Relaxed structures: MnFeRhGe

In MnFeRhGe, every Mn atom was replaced by Ti, Cr or Re. Each began in the structure of MnFeRhGe, and the atoms and the lattice relaxed within its symmetry.

MnFeRhGe (F-43m), spin-polarized, relaxed in WC (GPAW):
{"group": "F-43m", "cell": {"a": 5.846}, "sites": [["Fe", "4d", 0.25, 0.25, 0.75], ["Ge", "4b", 0, 0, 0.5], ["Mn", "4a", 0, 0, 0], ["Rh", "4c", 0.25, 0.25, 0.25]]}

MnFeRhGe (F-43m), spin-polarized, relaxed in mBEEF (VASP):
{"group": "F-43m", "cell": {"a": 5.855}, "sites": [["Fe", "4c", 0.25, 0.25, 0.25], ["Ge", "4b", 0, 0, 0.5], ["Mn", "4a", 0, 0, 0], ["Rh", "4d", 0.25, 0.25, 0.75]]}

MnFeRhGe (F-43m), spin-polarized, relaxed in HISS (our DFT code) (doubtful):
{"group": "F-43m", "cell": {"a": 6.012}, "sites": [["Fe", "4d", 0.25, 0.25, 0.75], ["Ge", "4b", 0, 0, 0.5], ["Mn", "4a", 0, 0, 0], ["Rh", "4c", 0.25, 0.25, 0.25]]}

MnFeRhGe (F-43m), spin-polarized, relaxed in HSE06 (our DFT code) (doubtful):
{"group": "F-43m", "cell": {"a": 6.014}, "sites": [["Fe", "4c", 0.25, 0.25, 0.25], ["Ge", "4b", 0, 0, 0.5], ["Mn", "4a", 0, 0, 0], ["Rh", "4d", 0.25, 0.25, 0.75]]}

TiFeRhGe (F-43m), spin-polarized, unstable to distortion according to a learned potential, relaxed in WC (GPAW):
{"group": "F-43m", "cell": {"a": 5.946}, "sites": [["Fe", "4d", 0.25, 0.25, 0.75], ["Ge", "4b", 0, 0, 0.5], ["Rh", "4c", 0.25, 0.25, 0.25], ["Ti", "4a", 0, 0, 0]]}

TiFeRhGe (F-43m), spin-polarized, unstable to distortion according to a learned potential, relaxed in r2SCAN (our DFT code):
{"group": "F-43m", "cell": {"a": 5.97}, "sites": [["Fe", "4d", 0.25, 0.25, 0.75], ["Ge", "4b", 0, 0, 0.5], ["Rh", "4c", 0.25, 0.25, 0.25], ["Ti", "4a", 0, 0, 0]]}

TiFeRhGe (F-43m), spin-polarized, unstable to distortion according to a learned potential, relaxed in mBEEF (VASP):
{"group": "F-43m", "cell": {"a": 5.947}, "sites": [["Fe", "4c", 0.25, 0.25, 0.25], ["Ge", "4b", 0, 0, 0.5], ["Rh", "4d", 0.25, 0.25, 0.75], ["Ti", "4a", 0, 0, 0]]}

CrFeRhGe (F-43m), spin-polarized, relaxed in WC (GPAW):
{"group": "F-43m", "cell": {"a": 5.853}, "sites": [["Cr", "4a", 0, 0, 0], ["Fe", "4c", 0.25, 0.25, 0.25], ["Ge", "4b", 0, 0, 0.5], ["Rh", "4d", 0.25, 0.25, 0.75]]}

CrFeRhGe (F-43m), spin-polarized, relaxed in r2SCAN (our DFT code):
{"group": "F-43m", "cell": {"a": 5.869}, "sites": [["Cr", "4a", 0, 0, 0], ["Fe", "4d", 0.25, 0.25, 0.75], ["Ge", "4b", 0, 0, 0.5], ["Rh", "4c", 0.25, 0.25, 0.25]]}

CrFeRhGe (F-43m), spin-polarized, relaxed in mBEEF (VASP):
{"group": "F-43m", "cell": {"a": 5.855}, "sites": [["Cr", "4a", 0, 0, 0], ["Fe", "4c", 0.25, 0.25, 0.25], ["Ge", "4b", 0, 0, 0.5], ["Rh", "4d", 0.25, 0.25, 0.75]]}

CrFeRhGe (F-43m), spin-polarized, relaxed in HSE06 (our DFT code) (doubtful):
{"group": "F-43m", "cell": {"a": 5.97}, "sites": [["Cr", "4a", 0, 0, 0], ["Fe", "4c", 0.25, 0.25, 0.25], ["Ge", "4b", 0, 0, 0.5], ["Rh", "4d", 0.25, 0.25, 0.75]]}

ReFeRhGe (F-43m), spin-polarized, unstable to distortion according to a learned potential, relaxed in WC (GPAW):
{"group": "F-43m", "cell": {"a": 6.009}, "sites": [["Fe", "4c", 0.25, 0.25, 0.25], ["Ge", "4b", 0, 0, 0.5], ["Re", "4a", 0, 0, 0], ["Rh", "4d", 0.25, 0.25, 0.75]]}

ReFeRhGe (F-43m), spin-polarized, unstable to distortion according to a learned potential, relaxed in r2SCAN (our DFT code) (doubtful):
{"group": "F-43m", "cell": {"a": 6.036}, "sites": [["Fe", "4d", 0.25, 0.25, 0.75], ["Ge", "4b", 0, 0, 0.5], ["Re", "4a", 0, 0, 0], ["Rh", "4c", 0.25, 0.25, 0.25]]}

ReFeRhGe (F-43m), spin-polarized, unstable to distortion according to a learned potential, relaxed in mBEEF (VASP) (doubtful):
{"group": "F-43m", "cell": {"a": 5.979}, "sites": [["Fe", "4d", 0.25, 0.25, 0.75], ["Ge", "4b", 0, 0, 0.5], ["Re", "4a", 0, 0, 0], ["Rh", "4c", 0.25, 0.25, 0.25]]}

ReFeRhGe (F-43m), spin-polarized, unstable to distortion according to a learned potential, relaxed in HISS (our DFT code) (doubtful):
{"group": "F-43m", "cell": {"a": 6.009}, "sites": [["Fe", "4c", 0.25, 0.25, 0.25], ["Ge", "4b", 0, 0, 0.5], ["Re", "4a", 0, 0, 0], ["Rh", "4d", 0.25, 0.25, 0.75]]}

ReFeRhGe (F-43m), spin-polarized, unstable to distortion according to a learned potential, relaxed in HSE06 (our DFT code) (doubtful):
{"group": "F-43m", "cell": {"a": 6.032}, "sites": [["Fe", "4d", 0.25, 0.25, 0.75], ["Ge", "4b", 0, 0, 0.5], ["Re", "4a", 0, 0, 0], ["Rh", "4c", 0.25, 0.25, 0.25]]}

TiFeRhGe (F-43m), held on the lattice of MnFeRhGe, spin-polarized, relaxed in PBEsol (our DFT code):
{"group": "F-43m", "cell": {"a": 5.818}, "sites": [["Fe", "4d", 0.25, 0.25, 0.75], ["Ge", "4b", 0, 0, 0.5], ["Rh", "4c", 0.25, 0.25, 0.25], ["Ti", "4a", 0, 0, 0]]}

TiFeRhGe (F-43m), held on the lattice of MnFeRhGe, spin-polarized, relaxed in WC (GPAW):
{"group": "F-43m", "cell": {"a": 5.846}, "sites": [["Fe", "4c", 0.25, 0.25, 0.25], ["Ge", "4b", 0, 0, 0.5], ["Rh", "4d", 0.25, 0.25, 0.75], ["Ti", "4a", 0, 0, 0]]}

TiFeRhGe (F-43m), held on the lattice of MnFeRhGe, spin-polarized, relaxed in r2SCAN (our DFT code):
{"group": "F-43m", "cell": {"a": 5.869}, "sites": [["Fe", "4c", 0.25, 0.25, 0.25], ["Ge", "4b", 0, 0, 0.5], ["Rh", "4d", 0.25, 0.25, 0.75], ["Ti", "4a", 0, 0, 0]]}

TiFeRhGe (F-43m), held on the lattice of MnFeRhGe, spin-polarized, relaxed in mBEEF (VASP):
{"group": "F-43m", "cell": {"a": 5.855}, "sites": [["Fe", "4c", 0.25, 0.25, 0.25], ["Ge", "4b", 0, 0, 0.5], ["Rh", "4d", 0.25, 0.25, 0.75], ["Ti", "4a", 0, 0, 0]]}
